Relaxed structures: HgZnSTe

Hydrostatic pressure was applied to HgZnSTe. The atoms and the lattice relaxed at each pressure.

HgZnSTe (P3m1), unstable to distortion according to a learned potential, relaxed in PBEsol (VASP):
{"group": "P3m1", "cell": {"a": 4.163, "c": 7.059}, "sites": [["Hg", "1a", 0, 0, 0.5369], ["S", "1a", 0, 0, 0.8919], ["Te", "1c", "2/3", "1/3", 0.3468], ["Zn", "1c", "2/3", "1/3", 0.9743]]}

HgZnSTe (P3m1), at 1.5 GPa, relaxed in PBEsol (VASP):
{"group": "P3m1", "cell": {"a": 4.114, "c": 7.025}, "sites": [["Hg", "1a", 0, 0, 0.539], ["S", "1a", 0, 0, 0.8927], ["Te", "1c", "2/3", "1/3", 0.3449], ["Zn", "1c", "2/3", "1/3", 0.9735]]}

HgZnSTe (P3m1), at 3 GPa, relaxed in PBEsol (VASP):
{"group": "P3m1", "cell": {"a": 4.071, "c": 6.992}, "sites": [["Hg", "1a", 0, 0, 0.5406], ["S", "1a", 0, 0, 0.8934], ["Te", "1c", "2/3", "1/3", 0.3432], ["Zn", "1c", "2/3", "1/3", 0.9727]]}

HgZnSTe (P3m1), at 4.5 GPa, relaxed in PBEsol (VASP):
{"group": "P3m1", "cell": {"a": 4.032, "c": 6.965}, "sites": [["Hg", "1a", 0, 0, 0.5423], ["S", "1a", 0, 0, 0.8939], ["Te", "1c", "2/3", "1/3", 0.3417], ["Zn", "1c", "2/3", "1/3", 0.9721]]}

HgZnSTe (P3m1), at 6 GPa, relaxed in PBEsol (VASP):
{"group": "P3m1", "cell": {"a": 3.996, "c": 6.942}, "sites": [["Hg", "1a", 0, 0, 0.5438], ["S", "1a", 0, 0, 0.8944], ["Te", "1c", "2/3", "1/3", 0.3402], ["Zn", "1c", "2/3", "1/3", 0.9716]]}
